Ni4GeSi3 (Cmc21)

This crystal was built from Pt4GeSi3 (Cmc21; itself made from PtSi by substitution) by replacing Pt by Ni.

We optimised the atoms and lattice with plane-wave PBEsol in GPAW, keeping the symmetry. For comparison we relaxed it with the machine-learned potential PET-OMat-S.

Computing times, on virtual CPUs of a shared server
Method | k-points | One run
PBEsol (GPAW) | 5×5×5 | 8.1 min on 8 CPUs
r2SCAN (VASP) | 5×5×5 | not given
PET-OMat-S | n/a | under 1 s on 1 CPU
One run is the wall time to compute the 16-atom cell from scratch, at fixed geometry with those k-points, plus any analysis of its bands, orbitals and charges, which differs between methods.

The density of states is a broadened average over interpolated bands, and can be 20% or more from the value at the Fermi level itself. The properties listed below are for a state with no moment on Ni.

The crystal is orthorhombic (Cmc21). Its primitive cell in extended XYZ format, in Å:
16
Lattice="3.0118 -5.8095 0 -6.5438 0.0027 0 0 0 -5.1274" pbc="T T T"
Si -1.021 -5.322 -3.5
Si -2.511 -0.485 -0.936
Si 0.724 -2.453 -3.5
Si -0.971 -3.387 -1.647
Si -4.256 -3.354 -0.936
Si -2.561 -2.42 -4.211
Ge -5.782 -0.46 -1.63
Ge 2.25 -5.346 -4.194
Ni -1.218 -1.324 -2.604
Ni 0.901 -4.526 -2.491
Ni -0.615 -1.691 -0.04
Ni 0.322 -4.173 -5.097
Ni -2.917 -4.116 -2.604
Ni -3.854 -1.634 -2.533
Ni -2.314 -4.483 -0.04
Ni -4.433 -1.281 -5.054

Property | PBEsol | PET-OMat-S
Formation energy (eV/atom) | −0.528 | −0.424
Volume per atom (Å³) | 12.18 | 12.49
Bulk modulus (GPa) | n/a | 155
Density of states within 0.4 eV of E_F (states/eV per atom) | 0.28 | n/a

It has no band gap in PBEsol, and the states at the Fermi level are mainly Ni d.

At 0 K, PET-OMat-S finds no imaginary vibration in a supercell of 32 atoms.